Relaxed structures: Mg3ScAg4

In Mg3ScAg4, every Sc atom was replaced by Ti or Zr. Each began in the structure of Mg3ScAg4, and the atoms and the lattice relaxed within its symmetry.

Mg3ScAg4 (P4/mmm), relaxed in PBEsol (our DFT code):
{"group": "P4/mmm", "cell": {"a": 4.687, "c": 6.619}, "sites": [["Ag", "4i", 0, 0.5, 0.253], ["Mg", "1b", 0, 0, 0.5], ["Mg", "1c", 0.5, 0.5, 0], ["Mg", "1d", 0.5, 0.5, 0.5], ["Sc", "1a", 0, 0, 0]]}

Mg3ScAg4 (P4/mmm), relaxed in LDA (VASP):
{"group": "P4/mmm", "cell": {"a": 4.625, "c": 6.532}, "sites": [["Ag", "4i", 0, 0.5, 0.2535], ["Mg", "1b", 0, 0, 0.5], ["Mg", "1c", 0.5, 0.5, 0], ["Mg", "1d", 0.5, 0.5, 0.5], ["Sc", "1a", 0, 0, 0]]}

Mg3ScAg4 (P4/mmm), relaxed in SOGGA (VASP):
{"group": "P4/mmm", "cell": {"a": 4.676, "c": 6.602}, "sites": [["Ag", "4i", 0, 0.5, 0.2534], ["Mg", "1b", 0, 0, 0.5], ["Mg", "1c", 0.5, 0.5, 0], ["Mg", "1d", 0.5, 0.5, 0.5], ["Sc", "1a", 0, 0, 0]]}

Mg3ScAg4 (P4/mmm), relaxed in r2SCAN+D3(BJ)-ATM (our DFT code):
{"group": "P4/mmm", "cell": {"a": 4.694, "c": 6.643}, "sites": [["Ag", "4i", 0, 0.5, 0.2542], ["Mg", "1b", 0, 0, 0.5], ["Mg", "1c", 0.5, 0.5, 0], ["Mg", "1d", 0.5, 0.5, 0.5], ["Sc", "1a", 0, 0, 0]]}

Mg3ScAg4 (P4/mmm), relaxed in HSE06 (our DFT code):
{"group": "P4/mmm", "cell": {"a": 4.758, "c": 6.698}, "sites": [["Ag", "4i", 0, 0.5, 0.2537], ["Mg", "1b", 0, 0, 0.5], ["Mg", "1c", 0.5, 0.5, 0], ["Mg", "1d", 0.5, 0.5, 0.5], ["Sc", "1a", 0, 0, 0]]}

Mg3TiAg4 (P4/mmm), relaxed in PBEsol (our DFT code):
{"group": "P4/mmm", "cell": {"a": 4.626, "c": 6.522}, "sites": [["Ag", "4i", 0, 0.5, 0.2392], ["Mg", "1b", 0, 0, 0.5], ["Mg", "1c", 0.5, 0.5, 0], ["Mg", "1d", 0.5, 0.5, 0.5], ["Ti", "1a", 0, 0, 0]]}

Mg3TiAg4 (P4/mmm), relaxed in LDA (VASP):
{"group": "P4/mmm", "cell": {"a": 4.568, "c": 6.441}, "sites": [["Ag", "4i", 0, 0.5, 0.2398], ["Mg", "1b", 0, 0, 0.5], ["Mg", "1c", 0.5, 0.5, 0], ["Mg", "1d", 0.5, 0.5, 0.5], ["Ti", "1a", 0, 0, 0]]}

Mg3TiAg4 (P4/mmm), relaxed in SOGGA (VASP):
{"group": "P4/mmm", "cell": {"a": 4.613, "c": 6.503}, "sites": [["Ag", "4i", 0, 0.5, 0.2392], ["Mg", "1b", 0, 0, 0.5], ["Mg", "1c", 0.5, 0.5, 0], ["Mg", "1d", 0.5, 0.5, 0.5], ["Ti", "1a", 0, 0, 0]]}

Mg3TiAg4 (P4/mmm), relaxed in r2SCAN+D3(BJ)-ATM (our DFT code):
{"group": "P4/mmm", "cell": {"a": 4.638, "c": 6.524}, "sites": [["Ag", "4i", 0, 0.5, 0.2406], ["Mg", "1b", 0, 0, 0.5], ["Mg", "1c", 0.5, 0.5, 0], ["Mg", "1d", 0.5, 0.5, 0.5], ["Ti", "1a", 0, 0, 0]]}

Mg3TiAg4 (P4/mmm), relaxed in HSE06 (our DFT code):
{"group": "P4/mmm", "cell": {"a": 4.682, "c": 6.593}, "sites": [["Ag", "4i", 0, 0.5, 0.2383], ["Mg", "1b", 0, 0, 0.5], ["Mg", "1c", 0.5, 0.5, 0], ["Mg", "1d", 0.5, 0.5, 0.5], ["Ti", "1a", 0, 0, 0]]}

Mg3ZrAg4 (P4/mmm), relaxed in PBEsol (our DFT code):
{"group": "P4/mmm", "cell": {"a": 4.691, "c": 6.658}, "sites": [["Ag", "4i", 0, 0.5, 0.2508], ["Mg", "1b", 0, 0, 0.5], ["Mg", "1c", 0.5, 0.5, 0], ["Mg", "1d", 0.5, 0.5, 0.5], ["Zr", "1a", 0, 0, 0]]}

Mg3ZrAg4 (P4/mmm), relaxed in LDA (VASP):
{"group": "P4/mmm", "cell": {"a": 4.632, "c": 6.588}, "sites": [["Ag", "4i", 0, 0.5, 0.2524], ["Mg", "1b", 0, 0, 0.5], ["Mg", "1c", 0.5, 0.5, 0], ["Mg", "1d", 0.5, 0.5, 0.5], ["Zr", "1a", 0, 0, 0]]}

Mg3ZrAg4 (P4/mmm), relaxed in SOGGA (VASP):
{"group": "P4/mmm", "cell": {"a": 4.679, "c": 6.637}, "sites": [["Ag", "4i", 0, 0.5, 0.2509], ["Mg", "1b", 0, 0, 0.5], ["Mg", "1c", 0.5, 0.5, 0], ["Mg", "1d", 0.5, 0.5, 0.5], ["Zr", "1a", 0, 0, 0]]}

Mg3ZrAg4 (P4/mmm), relaxed in r2SCAN+D3(BJ)-ATM (our DFT code):
{"group": "P4/mmm", "cell": {"a": 4.703, "c": 6.674}, "sites": [["Ag", "4i", 0, 0.5, 0.2528], ["Mg", "1b", 0, 0, 0.5], ["Mg", "1c", 0.5, 0.5, 0], ["Mg", "1d", 0.5, 0.5, 0.5], ["Zr", "1a", 0, 0, 0]]}

Mg3ZrAg4 (P4/mmm), relaxed in HSE06 (our DFT code):
{"group": "P4/mmm", "cell": {"a": 4.75, "c": 6.74}, "sites": [["Ag", "4i", 0, 0.5, 0.2495], ["Mg", "1b", 0, 0, 0.5], ["Mg", "1c", 0.5, 0.5, 0], ["Mg", "1d", 0.5, 0.5, 0.5], ["Zr", "1a", 0, 0, 0]]}

Mg3TiAg4 (P4/mmm), held on the lattice of Mg3ScAg4, relaxed in r2SCAN (our DFT code):
{"group": "P4/mmm", "cell": {"a": 4.72, "c": 6.671}, "sites": [["Ag", "4i", 0, 0.5, 0.2367], ["Mg", "1b", 0, 0, 0.5], ["Mg", "1c", 0.5, 0.5, 0], ["Mg", "1d", 0.5, 0.5, 0.5], ["Ti", "1a", 0, 0, 0]]}

Mg3TiAg4 (P4/mmm), held on the lattice of Mg3ScAg4, relaxed in PBEsol (our DFT code):
{"group": "P4/mmm", "cell": {"a": 4.687, "c": 6.619}, "sites": [["Ag", "4i", 0, 0.5, 0.2364], ["Mg", "1b", 0, 0, 0.5], ["Mg", "1c", 0.5, 0.5, 0], ["Mg", "1d", 0.5, 0.5, 0.5], ["Ti", "1a", 0, 0, 0]]}

Mg3TiAg4 (P4/mmm), held on the lattice of Mg3ScAg4, relaxed in LDA (VASP):
{"group": "P4/mmm", "cell": {"a": 4.625, "c": 6.533}, "sites": [["Ag", "4i", 0, 0.5, 0.2371], ["Mg", "1b", 0, 0, 0.5], ["Mg", "1c", 0.5, 0.5, 0], ["Mg", "1d", 0.5, 0.5, 0.5], ["Ti", "1a", 0, 0, 0]]}

Mg3TiAg4 (P4/mmm), held on the lattice of Mg3ScAg4, relaxed in SOGGA (VASP):
{"group": "P4/mmm", "cell": {"a": 4.676, "c": 6.602}, "sites": [["Ag", "4i", 0, 0.5, 0.2364], ["Mg", "1b", 0, 0, 0.5], ["Mg", "1c", 0.5, 0.5, 0], ["Mg", "1d", 0.5, 0.5, 0.5], ["Ti", "1a", 0, 0, 0]]}

Mg3TiAg4 (P4/mmm), held on the lattice of Mg3ScAg4, relaxed in r2SCAN+D3(BJ)-ATM (our DFT code):
{"group": "P4/mmm", "cell": {"a": 4.694, "c": 6.643}, "sites": [["Ag", "4i", 0, 0.5, 0.2379], ["Mg", "1b", 0, 0, 0.5], ["Mg", "1c", 0.5, 0.5, 0], ["Mg", "1d", 0.5, 0.5, 0.5], ["Ti", "1a", 0, 0, 0]]}

Mg3TiAg4 (P4/mmm), held on the lattice of Mg3ScAg4, relaxed in HSE06 (our DFT code):
{"group": "P4/mmm", "cell": {"a": 4.758, "c": 6.698}, "sites": [["Ag", "4i", 0, 0.5, 0.2354], ["Mg", "1b", 0, 0, 0.5], ["Mg", "1c", 0.5, 0.5, 0], ["Mg", "1d", 0.5, 0.5, 0.5], ["Ti", "1a", 0, 0, 0]]}
